Relaxed structures: Cd2Nb2O7

In Cd2Nb2O7, a fraction x of the Nb atoms was replaced by Ta. Every composition used one cell of 11 atoms with 2 of these sites, and the atoms and the lattice relaxed.

Cd2TaNbO7 (Cm), relaxed in PBEsol (VASP):
{"group": "Cm", "cell": {"a": 6.748, "b": 9.365, "c": 5.457, "beta": 100.52}, "sites": [["Cd", "4b", 0.0009, 0.3091, 0.0007], ["Nb", "2a", 0.2507, 0, 0.3971], ["O", "2a", 0.0681, 0.5, 0.2854], ["O", "2a", 0.4372, 0, 0.7062], ["O", "2a", 0.4986, 0.5, 0.5031], ["O", "4b", 0.2319, 0.1642, 0.2115], ["O", "4b", 0.2686, 0.3329, 0.7899], ["Ta", "2a", 0.2424, 0.5, 0.6042]]}
